Relaxed structures: VAl3

Films of VAl3 with (100) faces were cut to different thicknesses. Each has the bulk's composition, and bare surfaces. The in-plane lattice was held at the bulk's, and all atoms relaxed.

The (100) surface of VAl3 (I4/mmm), 3.7 Å film, spin-polarized, relaxed in PBEsol (GPAW):
8
Lattice="3.7457 0 0 0 8.2603 0 0 0 14.8698" pbc="T T F"
Al 1.873 0 6.487
Al 0 2.143 6.475
Al 0 6.118 6.475
V 1.873 4.13 6.602
V 0 0 8.267
Al 1.873 1.988 8.395
Al 0 4.13 8.382
Al 1.873 6.273 8.395

The (100) surface of VAl3 (I4/mmm), 5.6 Å film, spin-polarized, relaxed in PBEsol (GPAW):
12
Lattice="3.7457 0 0 0 8.2603 0 0 0 16.7395" pbc="T T F"
Al 0 2.151 6.426
Al 0 6.11 6.426
Al 1.873 0 6.552
V 1.873 4.13 6.611
V 0 0 8.37
Al 1.873 2.054 8.37
Al 0 4.13 8.37
Al 1.873 6.206 8.37
V 1.873 4.13 10.128
Al 1.873 0 10.187
Al 0 2.151 10.313
Al 0 6.11 10.313

The (100) surface of VAl3 (I4/mmm), 7.5 Å film, spin-polarized, relaxed in PBEsol (GPAW):
16
Lattice="3.7457 0 0 0 8.2603 0 0 0 18.6093" pbc="T T F"
Al 0 2.148 6.42
Al 0 6.112 6.42
Al 1.873 0 6.519
V 1.873 4.13 6.623
Al 1.873 2.054 8.341
Al 1.873 6.206 8.341
V 0 0 8.358
Al 0 4.13 8.399
Al 1.873 0 10.211
Al 0 2.076 10.269
V 1.873 4.13 10.251
Al 0 6.184 10.269
V 0 0 11.986
Al 0 4.13 12.09
Al 1.873 1.982 12.189
Al 1.873 6.278 12.189
